Relaxed structures: PbZnSSe

Films of PbZnSSe with (10-10) faces were cut to different thicknesses. Each has the bulk's composition, and bare surfaces. Indices refer to the conventional cell of the ordered crystal (P63mc). The in-plane lattice was held at the bulk's, and all atoms relaxed.

PbZnSSe (P63mc), relaxed in r2SCAN (VASP):
{"group": "P6_3mc", "cell": {"a": 3.934, "c": 15.36}, "sites": [["Pb", "2b", "1/3", "2/3", 0.1744], ["S", "2b", "1/3", "2/3", 0.8581], ["Se", "2b", "1/3", "2/3", 0.567], ["Zn", "2b", "1/3", "2/3", 0.4006]]}

PbZnSSe (P63mc), relaxed in PBE (GPAW):
{"group": "P6_3mc", "cell": {"a": 3.973, "c": 15.486}, "sites": [["Pb", "2b", "1/3", "2/3", 0.1742], ["S", "2b", "1/3", "2/3", 0.858], ["Se", "2b", "1/3", "2/3", 0.5675], ["Zn", "2b", "1/3", "2/3", 0.4003]]}

The (10-10) surface of PbZnSSe (P63mc), 3.4 Å film, relaxed in r2SCAN (VASP):
8
Lattice="3.9341 0 0 0 15.3541 0 0 0 14.1362" pbc="T T F"
Pb 1.967 12.693 6.427
Se 1.967 6.574 6.517
Zn 1.967 8.984 6.91
S 0 10.134 7.008
S 1.967 2.457 7.128
Zn 0 1.307 7.226
Se 0 14.251 7.619
Pb 0 5.016 7.709

The (10-10) surface of PbZnSSe (P63mc), 3.4 Å film, relaxed in PBE (GPAW):
8
Lattice="3.9727 0 0 0 15.4886 0 0 0 14.1362" pbc="T T F"
Se 1.986 6.632 6.466
Pb 1.986 12.796 6.492
Zn 1.986 9.064 6.889
S 0 10.23 6.992
S 1.986 2.485 7.144
Zn 0 1.32 7.247
Pb 0 5.051 7.644
Se 0 14.376 7.67

The (10-10) surface of PbZnSSe (P63mc), 6.8 Å film, relaxed in r2SCAN (VASP):
16
Lattice="3.9341 0 0 0 15.3541 0 0 0 17.5448" pbc="T T F"
Se 1.967 6.511 4.7
Zn 1.967 8.601 5.781
Pb 0 5.034 6.023
S 0 9.725 6.177
Pb 1.967 12.637 7.717
S 1.967 2.752 8.129
Se 0 6.494 8.494
Zn 0 9.662 8.461
Zn 0 1.985 9.083
Se 0 14.171 9.051
S 1.967 10.429 9.416
Pb 1.967 4.96 9.828
S 0 2.048 11.367
Pb 0 12.711 11.522
Zn 1.967 0.924 11.764
Se 1.967 14.188 12.845

The (10-10) surface of PbZnSSe (P63mc), 6.8 Å film, relaxed in PBE (GPAW):
16
Lattice="3.9727 0 0 0 15.4886 0 0 0 17.5448" pbc="T T F"
Se 1.986 6.553 4.649
Zn 1.986 8.661 5.751
Pb 0 5.086 6.003
S 0 9.799 6.161
Pb 1.986 12.747 7.722
S 1.986 2.789 8.106
Se 0 6.539 8.493
Zn 0 9.78 8.463
Zn 0 2.036 9.082
Se 0 14.283 9.052
S 1.986 10.533 9.439
Pb 1.986 5.002 9.823
S 0 2.055 11.384
Pb 0 12.83 11.542
Zn 1.986 0.917 11.794
Se 1.986 14.298 12.895

The (10-10) surface of PbZnSSe (P63mc), 10.2 Å film, relaxed in r2SCAN (VASP):
24
Lattice="3.9341 0 0 0 15.3541 0 0 0 20.9534" pbc="T T F"
Se 1.967 6.77 4.772
Pb 0 5.161 5.943
Zn 1.967 8.739 6.068
S 0 9.794 6.649
Pb 1.967 12.719 7.724
S 1.967 2.702 7.871
Se 0 14.538 8.31
Se 0 6.41 8.53
Zn 0 1.78 8.753
Zn 0 9.009 8.864
Pb 1.967 4.724 9.738
S 1.967 9.779 9.86
S 0 2.102 11.094
Pb 0 12.401 11.215
Zn 1.967 1.332 12.089
Zn 1.967 9.457 12.201
Se 1.967 14.087 12.423
Se 1.967 6.86 12.644
S 0 10.379 13.082
Pb 0 5.042 13.229
S 1.967 2.117 14.304
Zn 0 1.062 14.886
Pb 1.967 12.838 15.01
Se 0 14.447 16.181

The (10-10) surface of PbZnSSe (P63mc), 10.2 Å film, relaxed in PBE (GPAW):
24
Lattice="3.9727 0 0 0 15.4886 0 0 0 20.9534" pbc="T T F"
Se 1.986 6.83 4.648
Pb 0 5.238 5.861
Zn 1.986 8.817 5.963
S 0 9.878 6.573
Pb 1.986 12.806 7.701
S 1.986 2.691 7.847
Se 0 14.617 8.323
Se 0 6.477 8.462
Zn 0 1.793 8.757
Zn 0 9.112 8.815
Pb 1.986 4.783 9.68
S 1.986 9.888 9.829
S 0 2.144 11.124
Pb 0 12.527 11.274
Zn 1.986 1.368 12.139
Zn 1.986 9.538 12.196
Se 1.986 14.221 12.492
Se 1.986 6.873 12.631
S 0 10.435 13.107
Pb 0 5.062 13.253
S 1.986 2.133 14.38
Zn 0 1.073 14.99
Pb 1.986 12.982 15.092
Se 0 14.574 16.305
